Relaxed structures: ZrTiN

The amount of O in ZrTiN was varied, by putting it in place of one N atom (next to 2 Ti and 4 Zr) in cells of 24 and 12 atoms. In each cell the atoms and the lattice relaxed.

O substituting for N (next to 2 Ti and 4 Zr) in ZrTiN (Cmmm), 12.5% O, relaxed in PBE (Quantum ESPRESSO):
{"group": "Immm", "cell": {"a": 7.034, "b": 7.681, "c": 12.678}, "sites": [["N", "2c", 0, 0, 0.5], ["N", "4i", 0, 0, 0.2497], ["N", "4j", 0, 0.5, 0.1256], ["N", "4j", 0, 0.5, 0.3762], ["O", "2a", 0, 0, 0], ["Ti", "4e", 0.197, 0.5, 0.5], ["Ti", "4f", 0.1982, 0.5, 0], ["Ti", "8m", 0.1984, 0.5, 0.2515], ["Zr", "8l", 0, 0.2075, 0.3747], ["Zr", "8l", 0, 0.2113, 0.1257]]}

O substituting for N (next to 2 Ti and 4 Zr) in ZrTiN (Cmmm), 25% O, relaxed in PBE (Quantum ESPRESSO):
{"group": "Immm", "cell": {"a": 6.327, "b": 7.037, "c": 7.687}, "sites": [["N", "2b", 0, 0.5, 0.5], ["N", "4f", 0.2494, 0.5, 0], ["O", "2a", 0, 0, 0], ["Ti", "4g", 0, 0.3033, 0], ["Ti", "4h", 0, 0.1989, 0.5], ["Zr", "8m", 0.2479, 0.5, 0.2885]]}
